Relaxed structures: ZrSi

One point defect at a time was put into ZrSi: Si vacancy; Si interstitial; O interstitial. The perfect cell has 32 atoms. Its lattice was held, and the atoms relaxed.

A neutral Si vacancy in ZrSi (Pnma), 32-atom cell, relaxed in PBEsol:
31
Lattice="-6.9445 0 -5.2789 6.9445 0 -5.2789 0 -7.5437 -5.2789" pbc="T T T"
Si 0.32 -6.601 -12.452
Si -3.194 -6.601 -11.298
Zr -1.236 -4.724 -11.219
Zr -5.73 -6.601 -9.891
Zr 1.219 -6.601 -9.893
Si 3.205 -4.759 -9.89
Zr 1.229 -2.83 -9.882
Si -3.768 -4.725 -9.826
Zr -2.238 -6.601 -8.595
Zr 4.699 -6.601 -8.594
Si -0.289 -4.712 -8.648
Si 6.655 -4.712 -8.638
Zr -2.257 -2.835 -8.572
Zr 4.688 -2.823 -8.572
Si -0.29 -0.946 -8.638
Zr 2.245 -4.714 -7.262
Zr -4.7 -0.944 -7.262
Si 0.264 -6.601 -7.186
Zr -4.694 -4.71 -7.244
Si -6.646 -2.834 -7.173
Si 0.298 -2.824 -7.173
Zr 2.25 -0.948 -7.244
Si -3.191 -2.838 -5.991
Si 3.753 -2.82 -5.991
Zr -1.222 -4.707 -5.945
Zr 5.722 -0.951 -5.945
Zr -1.236 -0.934 -5.94
Zr 1.229 -2.828 -4.603
Si 3.205 -0.899 -4.611
Si -3.768 -0.933 -4.547
Si -0.289 -0.945 -3.369

A neutral Si interstitial in ZrSi (Pnma), 32-atom cell, relaxed in PBEsol:
33
Lattice="-6.9445 0 -5.2789 6.9445 0 -5.2789 0 -7.5437 -5.2789" pbc="T T T"
Si 0.294 -6.601 -12.487
Si -3.16 -6.601 -11.296
Si 3.738 -6.601 -11.312
Zr -1.203 -4.731 -11.201
Zr -5.994 -6.601 -10.051
Zr 1.25 -6.601 -9.927
Zr 1.226 -2.787 -9.899
Si -3.774 -4.756 -9.809
Si 3.185 -4.694 -9.813
Si -0.219 -4.667 -8.676
Zr -1.963 -6.601 -8.582
Zr 4.676 -6.601 -8.571
Si 6.598 -4.684 -8.638
Zr -2.253 -2.844 -8.566
Zr 4.692 -2.814 -8.566
Si -0.347 -0.973 -8.638
Si -4.357 -6.601 -8.291
Si 0.341 -6.601 -7.29
Zr 2.269 -4.718 -7.231
Zr -4.755 -4.469 -7.169
Si 0.226 -2.884 -7.172
Si -6.718 -2.774 -7.172
Zr 2.189 -1.189 -7.169
Zr -4.675 -0.94 -7.231
Zr -1.246 -4.737 -5.957
Si 3.82 -2.872 -5.969
Si -3.125 -2.786 -5.969
Zr 5.698 -0.921 -5.957
Zr -1.203 -0.927 -5.922
Zr 1.226 -2.871 -4.62
Si 3.185 -0.963 -4.534
Si -3.774 -0.902 -4.53
Si -0.219 -0.991 -3.398

A neutral O interstitial in ZrSi (Pnma), 32-atom cell, relaxed in PBEsol:
33
Lattice="-6.9445 0 -5.2789 6.9445 0 -5.2789 0 -7.5437 -5.2789" pbc="T T T"
Si 0.151 -6.601 -12.392
Si -3.182 -6.601 -11.281
Zr -1.238 -4.683 -11.202
Si 3.806 -6.601 -11.135
Zr -5.756 -6.601 -9.87
Zr 1.236 -6.601 -9.906
Si -3.723 -4.622 -9.94
Zr 1.211 -2.816 -9.891
Si 3.174 -4.697 -9.803
Si -0.277 -4.713 -8.651
Zr -2.212 -6.601 -8.554
Si 6.628 -4.725 -8.64
Zr -2.24 -2.841 -8.576
Zr 4.704 -2.817 -8.576
Si -0.317 -0.933 -8.64
Zr 4.656 -6.601 -8.545
O -4.299 -6.601 -8.32
Zr -4.705 -4.773 -7.272
Zr 2.255 -4.697 -7.262
Zr -4.689 -0.961 -7.262
Zr 2.24 -0.885 -7.272
Si 0.319 -6.601 -7.194
Si -6.647 -2.834 -7.187
Si 0.298 -2.824 -7.187
Si -3.181 -2.88 -6.039
Si 3.764 -2.778 -6.039
Zr -1.219 -4.725 -5.942
Zr -1.238 -0.974 -5.923
Zr 5.726 -0.933 -5.942
Si -3.723 -1.035 -4.661
Zr 1.211 -2.842 -4.613
Si 3.174 -0.96 -4.524
Si -0.277 -0.945 -3.372
